Relaxed structures: Si

Films of Si with (001) faces were cut to different thicknesses. Each has the bulk's composition, and bare surfaces. The in-plane lattice was held at the bulk's, and all atoms relaxed.

The (001) surface of Si (I41/amd), 4.6 Å film, relaxed in PBEsol (Quantum ESPRESSO):
7
Lattice="4.7665 0 0 0 4.7665 0 0 0 16.9078" pbc="T T F"
Si 2.383 2.383 7.01
Si 2.383 0 7.208
Si 0 0 7.517
Si 0 2.383 8.454
Si 2.383 2.383 9.39
Si 2.383 0 9.699
Si 0 0 9.898

The (001) surface of Si (I41/amd), 7.2 Å film, relaxed in PBEsol (Quantum ESPRESSO):
11
Lattice="4.7665 0 0 0 4.7665 0 0 0 19.5129" pbc="T T F"
Si 2.383 2.383 6.532
Si 2.383 0 7.262
Si 0 2.383 7.681
Si 0 0 8.09
Si 2.383 2.383 8.941
Si 2.383 0 9.756
Si 0 0 10.572
Si 2.383 2.383 11.423
Si 0 2.383 11.832
Si 2.383 0 12.251
Si 0 0 12.981

The (001) surface of Si (I41/amd), 9.8 Å film, relaxed in PBEsol (Quantum ESPRESSO):
15
Lattice="4.7665 0 0 0 4.7665 0 0 0 22.1181" pbc="T T F"
Si 2.383 2.383 6.677
Si 2.383 0 7.135
Si 0 0 7.797
Si 0 2.383 8.012
Si 2.383 2.383 9.077
Si 2.383 0 9.725
Si 0 0 10.266
Si 0 2.383 11.059
Si 2.383 2.383 11.852
Si 2.383 0 12.393
Si 0 0 13.041
Si 0 2.383 14.106
Si 2.383 2.383 14.321
Si 2.383 0 14.983
Si 0 0 15.441

The (001) surface of Si (I41/amd), 12.4 Å film, relaxed in PBEsol (Quantum ESPRESSO):
19
Lattice="4.7665 0 0 0 4.7665 0 0 0 24.7233" pbc="T T F"
Si 2.383 2.383 6.452
Si 2.383 0 7.125
Si 0 2.383 7.605
Si 0 0 7.902
Si 2.383 2.383 8.855
Si 2.383 0 9.631
Si 0 0 10.377
Si 0 2.383 11.101
Si 2.383 2.383 11.749
Si 2.383 0 12.362
Si 0 0 12.974
Si 0 2.383 13.622
Si 2.383 2.383 14.347
Si 2.383 0 15.092
Si 0 0 15.869
Si 2.383 2.383 16.822
Si 0 2.383 17.119
Si 2.383 0 17.598
Si 0 0 18.271
